Crystal record: CrSbCl (P3m1)

This crystal was built from CrAsCl (P3m1; itself made from CrTe2 by substitution) by replacing As by Sb.

rev-vdW-DF2: plane-wave DFT (VASP), gave the structure
r2SCAN+rVV10: meta-GGA DFT (VASP), at the rev-vdW-DF2 geometry
LDA: all-electron DFT (FLEUR), at the rev-vdW-DF2 geometry

Computing times, on virtual CPUs of a shared server
Method | k-points | One run
rev-vdW-DF2 (VASP) | 14×14×6 | not given
LDA (FLEUR) | 14×14×6 | 6.2 min on 4 CPUs
r2SCAN+rVV10 (VASP) | 14×14×6 | not given
One run is the wall time to compute the 3-atom cell from scratch, at fixed geometry with those k-points, plus any analysis of its bands, orbitals and charges, which differs between methods.

The density of states is a broadened average over interpolated bands, and can be 20% or more from the value at the Fermi level itself. The Fermi velocity is from interpolated bands, which at times puts it 10 to 20% too low. Bulk CrSbCl was computed with parallel spins. At its relaxed geometry under rev-vdW-DF2, the lower of two antiparallel starts ends about 95 meV per magnetic atom lower, so the moment, gap and stability given are not the ground state's.

{"space_group": "P3m1 (No. 156)", "abc_angstrom": [3.427, 3.427, 6.826], "angles": [90, 90, 120], "sites": [["Cl", "1c", 0.6667, 0.3333, 0.7387], ["Cr", "1a", 0, 0, 0.5273], ["Sb", "1b", 0.3333, 0.6667, 0.234]]}

Property | rev-vdW-DF2 | r2SCAN+rVV10 | LDA
Formation energy (eV/atom) | −0.294 | n/a | n/a
Spin moment per atom (μB) | 1.19 | 1.25 | 1.18
Volume per atom (Å³) | 23.14 | n/a | n/a
Density of states at E_F (states/eV per atom) | 0.74 | 0.48 | 0.89
Mean Fermi velocity (10⁵ m/s) | 2.5 | 3.3 | 2.3

It has no band gap in rev-vdW-DF2, and the states at the Fermi level are mainly Cr d.